Crystal record: Fe2Al2Si (P-3m1)

This crystal was modelled from Co2Al2Si (P-3m1) by replacing Co by Fe.

How was it computed?
r2SCAN: meta-GGA DFT (our DFT code), gave the structure
HSE06: hybrid DFT (our DFT code), relaxed for itself
PBEsol: plane-wave DFT (our DFT code), relaxed for itself
MACE-MPA-0: machine-learned potential, relaxed for itself

Computing times, on virtual CPUs of a shared AMD EPYC server
Method | k-points | One run
r2SCAN (our DFT code) | 12×12×8 | 40 s on 1 CPU
PBEsol (our DFT code) | 12×12×8 | 28 s on 1 CPU
SCAN (VASP) | 12×12×8 | not given
mBEEF (VASP) | 12×12×8 | not given
HSE06 (our DFT code) | 10×10×7 | 29 s on 4 CPUs
RPA@PBEsol (VASP) | n/a | not given
MACE-MPA-0 | n/a | under 1 s on 1 CPU
One run is the wall time to compute the 5-atom cell from scratch, at fixed geometry with those k-points, plus any analysis of its bands, orbitals and charges, which differs between methods. The RPA's time for a cell covers about twenty starts of its program, on the primitive cell and several k-meshes, which count as one run.

The properties listed below are for a state with no moment on Fe. HSE06 tends to make a metal's bands too wide and its moments too large, so a GGA is often nearer to measurement. The density of states is a broadened average over interpolated bands, and can be 20% or more from the value at the Fermi level itself.

Where are the atoms?
Trigonal, P-3m1 (No. 164), with a = 3.896 Å, c = 4.917 Å
Al 2d (2/3, 1/3, 0.363)
Si 1a (0, 0, 0)
Fe 2d (1/3, 2/3, 0.129)

What does the calculation predict?
Property | r2SCAN | HSE06 | PBEsol | MACE-MPA-0
Formation energy (eV/atom) | −0.109 | 0.250 | −0.379 | −0.350
Volume per atom (Å³) | 12.93 | 12.68 | 12.89 | 13.30
Bulk modulus (GPa) | 173 | 180 | 170 | 142
Density of states at E_F (states/eV per atom) | 0.78 | 0.60 | 0.80 | n/a
Shear modulus (GPa) | 81 | 81 | 80 | 68
Debye temperature from elasticity (K) | 572 | 572 | 569 | 527
Highest phonon at Γ (cm⁻¹) | n/a | 409 | 406 | 330

It has no band gap in r2SCAN, and the states at the Fermi level are mainly Fe d. It has none in HSE06 either. LDA in the program GPAW has no result, as it didn't converge within the allowed steps.

What is known of its stability?
At 0 K, PBEsol finds no imaginary vibration at the zone centre. The RPA's numerical error is about 5 meV per atom in a crystal with a clear gap and 15 in one without (40 in a magnetic metal), or at times three times that, so it doesn't resolve smaller differences. Its formation energies count from magnetic elements whose own energies can be 0.1 to 0.2 eV per atom off. In RPA@PBEsol (VASP), at the r2SCAN geometry and so with some strain energy, this crystal's formation energy from the elements is −0.219 eV/atom.